Ba2PbMoO6 (P4/mmm)

Ba2PbMoO6 was derived from Ba2SnMoO6 (P4/mmm; itself made from BaSnO3 by substitution) by replacing Sn by Pb.

PBE: plane-wave DFT, gave the structure
MACE-MPA-0: machine-learned potential, relaxed for itself
r2SCAN: meta-GGA DFT, at the PBE geometry

Computing times, on virtual CPUs of a shared Intel Xeon (Granite Rapids) server
Method | k-points | One run
PBE | 8×8×4 | 93 s on 1 CPU
r2SCAN | 8×8×4 | 2.9 min on 1 CPU
MACE-MPA-0 | n/a | under 1 s on 1 CPU
One run is the wall time to compute the 10-atom cell from scratch, at fixed geometry with those k-points, plus any analysis of its bands, orbitals and charges, which differs between methods.

A machine-learned potential finds that this structure, once disturbed, distorts and gains at least 23 meV per atom. The density of states is a broadened average over interpolated bands, and can be 20% or more from the value at the Fermi level itself. PBE: This metal's shear constants change too much with the k-mesh or smearing to give. PBE often misses the gap of magnetic compounds like this one. The spins were started parallel, and another order may lie lower.

Property | Method and value
Formation energy (eV/atom) | PBE gives −2.019
Spin moment per atom (μB) | PBE gives 0.05, r2SCAN gives 0.10
Volume per atom (Å³) | PBE gives 15.67, MACE-MPA-0 gives 15.99
Bulk modulus (GPa) | PBE gives 84, MACE-MPA-0 gives 96
Density of states at E_F (states/eV per atom) | PBE gives 0.36, r2SCAN gives 0.27

It has no band gap in PBE, and the states at the Fermi level are mainly Mo d and O p.

At 0 K, MACE-MPA-0 finds it unstable, with imaginary vibration at the zone centre (down to 68i cm⁻¹).

The crystal is tetragonal (P4/mmm). Its primitive cell in extended XYZ format, in Å:
10
Lattice="-4.2627 0 0 0 -4.2627 0 0 0 8.6253" pbc="T T T"
O -2.131 0 0
O 0 -2.131 0
O 0 0 1.883
O -2.131 0 4.313
O 0 -2.131 4.313
O 0 0 6.743
Mo 0 0 0
Pb 0 0 4.313
Ba -2.131 -2.131 2.092
Ba -2.131 -2.131 6.533